Computed properties of Zr2AlO5 (Cmcm)

This crystal was derived from Ti2AlO5 (Cmcm) by replacing Ti by Zr.

VASP relaxed the cell in r2SCAN, with PBE PAW potentials (O, Al, Zr_sv), a 520 eV cutoff, Gaussian smearing of 0.1 eV. That geometry also served for the hybrid HSE06 (VASP). A copy was also relaxed with PBEsol (GPAW) and the machine-learned potential MACE-MPA-0.

Computing times, on virtual CPUs of a shared Intel Xeon server
Method | k-points | One run
r2SCAN (VASP) | 10×10×4 | not given
PBEsol (GPAW) | 10×10×4 | 16 min on 8 CPUs
HSE06 (VASP) | 10×10×4 | not given
MACE-MPA-0 | n/a | 1 s on 1 CPU
One run is the wall time to compute the 16-atom cell from scratch, at fixed geometry with those k-points, plus any analysis of its bands, orbitals and charges, which differs between methods. HSE06 (VASP) takes its exact exchange from every second k-point along each axis.

HSE06 tends to make a metal's bands too wide and its moments too large, so a GGA is often nearer to measurement. The density of states is a broadened average over interpolated bands, and can be 20% or more from the value at the Fermi level itself.

Method | Formation energy (eV/atom) | Volume per atom (Å³) | Bulk modulus (GPa) | Density of states within 0.4 eV of E_F (states/eV per atom)
r2SCAN | −3.380 | 12.53 | n/a | 0.22
HSE06 | n/a | n/a | n/a | 0.16
PBEsol | −3.142 | 12.40 | n/a | 0.26
MACE-MPA-0 | −3.210 | 12.87 | 145 | n/a

It has no band gap in r2SCAN, and the states at the Fermi level are mainly Zr d. It has none in HSE06 either.

At 0 K, MACE-MPA-0 finds it unstable, with imaginary vibration in a supercell of 64 atoms (down to 129i cm⁻¹).

The crystal is orthorhombic (Cmcm). Its primitive cell in extended XYZ format, in Å:
16
Lattice="1.9316 -5.3026 0 1.9316 5.3026 0 0 0 9.7896" pbc="T T T"
O 1.932 2.382 2.447
O 1.932 -2.382 7.342
O 1.932 -4.671 1.142
O 1.932 4.671 8.648
O 1.932 4.671 6.036
O 1.932 -4.671 3.753
O 1.932 -2.105 0.89
O 1.932 2.105 8.9
O 1.932 2.105 5.785
O 1.932 -2.105 4.005
Al 1.932 -3.393 2.447
Al 1.932 3.393 7.342
Zr 1.932 -3.909 5.706
Zr 1.932 3.909 4.084
Zr 1.932 3.909 0.811
Zr 1.932 -3.909 8.979